Relaxed structures: ZrTi3O8

In ZrTi3O8, one Ti atom in 6 (site 3 of 3) was replaced by Pd or Ta. All runs used one cell of 24 atoms, in which the atoms and the lattice relaxed.

Ta substituting for Ti (site 3 of 3) in ZrTi3O8 (Pm), 1 in 6, relaxed in r2SCAN (doubtful):
24
Lattice="-6.1569 3.8776 -0.0062 6.1569 3.8776 0.0062 -0.0102 -3.8776 -9.1245" pbc="T T T"
O -3.079 -0.001 -8.237
O 3.078 0.001 -8.231
Ti -3.031 1.939 -7.814
Ti 3.006 1.939 -7.807
O -4.609 1.939 -6.82
O -1.523 1.939 -6.827
O 1.52 1.939 -6.793
O 4.604 1.939 -6.838
Ta -0.013 -1.939 -5.819
Ti -0.014 1.939 -5.817
O -0.019 -0.009 -5.377
O -0.019 3.887 -5.377
O -0.025 1.939 -3.87
O -0.028 5.816 -3.838
Ti 0.003 0.042 -3.386
Ti 0.003 3.836 -3.386
O 1.507 0.046 -2.421
O 1.507 3.832 -2.421
O -1.436 0.053 -2.313
O -1.436 3.825 -2.313
Zr -3.077 3.875 -1.246
Zr 3.079 3.88 -1.239
O -3.242 1.939 -0.653
O 3.122 1.939 -0.651

Ta substituting for Ti (site 3 of 3) in ZrTi3O8 (Pm), 1 in 6, relaxed in PBEsol:
24
Lattice="-6.14 3.8651 -0.0137 6.14 3.8651 0.0137 -0.0212 -3.8651 -9.103" pbc="T T T"
O -3.063 -0.002 -8.223
O 3.077 0.002 -8.209
Ti -3.026 1.933 -7.804
Ti 2.994 1.933 -7.789
O -1.549 -1.933 -6.845
O -4.585 1.933 -6.799
O -1.514 1.933 -6.828
O 1.519 1.933 -6.766
Ta -0.018 -1.933 -5.804
Ti -0.019 1.933 -5.802
O -0.029 -0.005 -5.369
O -0.029 3.87 -5.369
O -0.039 1.933 -3.855
O -0.044 5.798 -3.825
Ti -0.002 0.041 -3.378
Ti -0.002 3.824 -3.378
O 1.507 0.042 -2.428
O 1.507 3.823 -2.428
O -1.429 0.052 -2.288
O -1.429 3.813 -2.288
Zr -3.076 3.861 -1.245
Zr 3.063 3.869 -1.231
O -3.274 1.933 -0.653
O 3.064 1.933 -0.647
